Relaxed structures: Sr2TaNbF14

Biaxial strain was applied to Sr2TaNbF14 in the (001) plane. Positive strain is tensile. Indices refer to the conventional cell of the ordered crystal (Pm). The atoms and the rest of the lattice relaxed, so that the only stress is the imposed one.

Sr2TaNbF14 (Pm), -1.5% biaxial strain in the (001) plane, relaxed in r2SCAN:
{"group": "Pm", "cell": {"a": 4.798, "b": 7.108, "c": 6.813, "beta": 94.68}, "sites": [["F", "1a", 0.3515, 0, 0.9488], ["F", "1a", 0.4131, 0, 0.4883], ["F", "1a", 0.8397, 0, 0.0496], ["F", "1b", 0.161, 0.5, 0.9497], ["F", "1b", 0.5853, 0.5, 0.5113], ["F", "1b", 0.6497, 0.5, 0.0514], ["F", "2c", 0.1881, 0.324, 0.6413], ["F", "2c", 0.3236, 0.2275, 0.2118], ["F", "2c", 0.6756, 0.2726, 0.7876], ["F", "2c", 0.8111, 0.1759, 0.3586], ["Nb", "1b", 0.4639, 0.5, 0.7843], ["Sr", "1a", 0.9692, 0, 0.6816], ["Sr", "1b", 0.0332, 0.5, 0.32], ["Ta", "1a", 0.5366, 0, 0.2163]]}

Sr2TaNbF14 (Pm), -1.5% biaxial strain in the (001) plane, relaxed in PBEsol:
{"group": "Pm", "cell": {"a": 4.811, "b": 7.104, "c": 6.816, "beta": 95.0}, "sites": [["F", "1a", 0.3415, 0, 0.9522], ["F", "1a", 0.4133, 0, 0.4902], ["F", "1a", 0.8306, 0, 0.049], ["F", "1b", 0.1709, 0.5, 0.9502], ["F", "1b", 0.584, 0.5, 0.5095], ["F", "1b", 0.6602, 0.5, 0.0474], ["F", "2c", 0.1884, 0.3245, 0.6405], ["F", "2c", 0.3234, 0.229, 0.2146], ["F", "2c", 0.6755, 0.2715, 0.7845], ["F", "2c", 0.8109, 0.1755, 0.3599], ["Nb", "1b", 0.4673, 0.5, 0.7822], ["Sr", "1a", 0.971, 0, 0.6804], ["Sr", "1b", 0.0315, 0.5, 0.3216], ["Ta", "1a", 0.5335, 0, 0.2183]]}

Sr2TaNbF14 (Pm), -0.75% biaxial strain in the (001) plane, relaxed in r2SCAN:
{"group": "Pm", "cell": {"a": 4.836, "b": 7.162, "c": 6.763, "beta": 94.48}, "sites": [["F", "1a", 0.3518, 0, 0.9485], ["F", "1a", 0.4151, 0, 0.4914], ["F", "1a", 0.8367, 0, 0.0476], ["F", "1b", 0.1638, 0.5, 0.9517], ["F", "1b", 0.5836, 0.5, 0.5083], ["F", "1b", 0.6493, 0.5, 0.0518], ["F", "2c", 0.1897, 0.3247, 0.6413], ["F", "2c", 0.3237, 0.2254, 0.2135], ["F", "2c", 0.6755, 0.2747, 0.786], ["F", "2c", 0.8095, 0.1751, 0.3586], ["Nb", "1b", 0.4642, 0.5, 0.7834], ["Sr", "1a", 0.9696, 0, 0.6822], ["Sr", "1b", 0.0329, 0.5, 0.3193], ["Ta", "1a", 0.5364, 0, 0.2172]]}

Sr2TaNbF14 (Pm), -0.75% biaxial strain in the (001) plane, relaxed in PBEsol:
{"group": "Pm", "cell": {"a": 4.85, "b": 7.158, "c": 6.755, "beta": 94.64}, "sites": [["F", "1a", 0.3428, 0, 0.9517], ["F", "1a", 0.4155, 0, 0.4937], ["F", "1a", 0.8285, 0, 0.0458], ["F", "1b", 0.1729, 0.5, 0.9534], ["F", "1b", 0.5825, 0.5, 0.5062], ["F", "1b", 0.6587, 0.5, 0.048], ["F", "2c", 0.1894, 0.3254, 0.6407], ["F", "2c", 0.3242, 0.2268, 0.2165], ["F", "2c", 0.6746, 0.2737, 0.7828], ["F", "2c", 0.8098, 0.1746, 0.3595], ["Nb", "1b", 0.4667, 0.5, 0.7815], ["Sr", "1a", 0.9713, 0, 0.6813], ["Sr", "1b", 0.0313, 0.5, 0.3205], ["Ta", "1a", 0.5338, 0, 0.219]]}

Sr2TaNbF14 (Pm), +0.75% biaxial strain in the (001) plane, relaxed in r2SCAN:
{"group": "Pm", "cell": {"a": 4.91, "b": 7.27, "c": 6.678, "beta": 94.2}, "sites": [["F", "1a", 0.3507, 0, 0.948], ["F", "1a", 0.418, 0, 0.497], ["F", "1a", 0.8298, 0, 0.0435], ["F", "1b", 0.1706, 0.5, 0.9558], ["F", "1b", 0.5808, 0.5, 0.5028], ["F", "1b", 0.6503, 0.5, 0.0523], ["F", "2c", 0.1928, 0.3266, 0.6413], ["F", "2c", 0.324, 0.2217, 0.2166], ["F", "2c", 0.675, 0.2784, 0.7829], ["F", "2c", 0.8063, 0.1733, 0.3585], ["Nb", "1b", 0.4655, 0.5, 0.7819], ["Sr", "1a", 0.9709, 0, 0.6825], ["Sr", "1b", 0.0319, 0.5, 0.3187], ["Ta", "1a", 0.5351, 0, 0.2187]]}

Sr2TaNbF14 (Pm), +0.75% biaxial strain in the (001) plane, relaxed in PBEsol:
{"group": "Pm", "cell": {"a": 4.924, "b": 7.266, "c": 6.665, "beta": 94.35}, "sites": [["F", "1a", 0.3414, 0, 0.951], ["F", "1a", 0.418, 0, 0.4993], ["F", "1a", 0.8214, 0, 0.0411], ["F", "1b", 0.1798, 0.5, 0.9581], ["F", "1b", 0.5802, 0.5, 0.5007], ["F", "1b", 0.6599, 0.5, 0.0486], ["F", "2c", 0.1925, 0.3275, 0.6408], ["F", "2c", 0.3247, 0.2229, 0.2195], ["F", "2c", 0.6739, 0.2775, 0.7799], ["F", "2c", 0.8067, 0.1725, 0.3594], ["Nb", "1b", 0.4679, 0.5, 0.7802], ["Sr", "1a", 0.972, 0, 0.6817], ["Sr", "1b", 0.0311, 0.5, 0.3197], ["Ta", "1a", 0.5326, 0, 0.2203]]}

Sr2TaNbF14 (Pm), +1.5% biaxial strain in the (001) plane, relaxed in r2SCAN:
{"group": "Pm", "cell": {"a": 4.946, "b": 7.324, "c": 6.641, "beta": 94.13}, "sites": [["F", "1a", 0.3493, 0, 0.9479], ["F", "1a", 0.4191, 0, 0.4994], ["F", "1a", 0.8258, 0, 0.0415], ["F", "1b", 0.1745, 0.5, 0.958], ["F", "1b", 0.5797, 0.5, 0.5005], ["F", "1b", 0.6517, 0.5, 0.0523], ["F", "2c", 0.1942, 0.3275, 0.6414], ["F", "2c", 0.3247, 0.2202, 0.2179], ["F", "2c", 0.6745, 0.28, 0.7816], ["F", "2c", 0.8048, 0.1721, 0.3585], ["Nb", "1b", 0.4662, 0.5, 0.7813], ["Sr", "1a", 0.9718, 0, 0.6825], ["Sr", "1b", 0.0313, 0.5, 0.3187], ["Ta", "1a", 0.5342, 0, 0.2192]]}

Sr2TaNbF14 (Pm), +1.5% biaxial strain in the (001) plane, relaxed in PBEsol:
{"group": "Pm", "cell": {"a": 4.96, "b": 7.32, "c": 6.627, "beta": 94.26}, "sites": [["F", "1a", 0.3398, 0, 0.951], ["F", "1a", 0.4182, 0, 0.5014], ["F", "1a", 0.8171, 0, 0.0391], ["F", "1b", 0.1841, 0.5, 0.9603], ["F", "1b", 0.5799, 0.5, 0.4986], ["F", "1b", 0.6616, 0.5, 0.0486], ["F", "2c", 0.1944, 0.3286, 0.6405], ["F", "2c", 0.3249, 0.2214, 0.2208], ["F", "2c", 0.6736, 0.2791, 0.7786], ["F", "2c", 0.8047, 0.1712, 0.3597], ["Nb", "1b", 0.469, 0.5, 0.7795], ["Sr", "1a", 0.9727, 0, 0.6816], ["Sr", "1b", 0.0308, 0.5, 0.3197], ["Ta", "1a", 0.5314, 0, 0.2209]]}

Sr2TaNbF14 (Pm), +1.5% biaxial strain in the (001) plane, other dimensions held, relaxed in r2SCAN:
{"group": "Pm", "cell": {"a": 4.946, "b": 7.324, "c": 6.718, "beta": 94.38}, "sites": [["F", "1a", 0.344, 0, 0.9523], ["F", "1a", 0.4176, 0, 0.497], ["F", "1a", 0.8215, 0, 0.043], ["F", "1b", 0.1789, 0.5, 0.9564], ["F", "1b", 0.5809, 0.5, 0.5027], ["F", "1b", 0.6571, 0.5, 0.048], ["F", "2c", 0.1938, 0.3282, 0.6412], ["F", "2c", 0.3258, 0.2213, 0.2188], ["F", "2c", 0.6733, 0.2787, 0.7807], ["F", "2c", 0.8052, 0.1716, 0.3587], ["Nb", "1b", 0.4674, 0.5, 0.7803], ["Sr", "1a", 0.9713, 0, 0.6831], ["Sr", "1b", 0.0319, 0.5, 0.3182], ["Ta", "1a", 0.5332, 0, 0.2203]]}

Sr2TaNbF14 (Pm), +1.5% biaxial strain in the (001) plane, other dimensions held, relaxed in PBEsol:
{"group": "Pm", "cell": {"a": 4.961, "b": 7.32, "c": 6.708, "beta": 94.54}, "sites": [["F", "1a", 0.3341, 0, 0.9555], ["F", "1a", 0.4162, 0, 0.499], ["F", "1a", 0.8126, 0, 0.041], ["F", "1b", 0.1887, 0.5, 0.9582], ["F", "1b", 0.5815, 0.5, 0.5009], ["F", "1b", 0.6672, 0.5, 0.0442], ["F", "2c", 0.1943, 0.3292, 0.6403], ["F", "2c", 0.3261, 0.2227, 0.2215], ["F", "2c", 0.6726, 0.2778, 0.7779], ["F", "2c", 0.8048, 0.1707, 0.3599], ["Nb", "1b", 0.4704, 0.5, 0.7785], ["Sr", "1a", 0.9723, 0, 0.6821], ["Sr", "1b", 0.0313, 0.5, 0.3195], ["Ta", "1a", 0.5302, 0, 0.222]]}
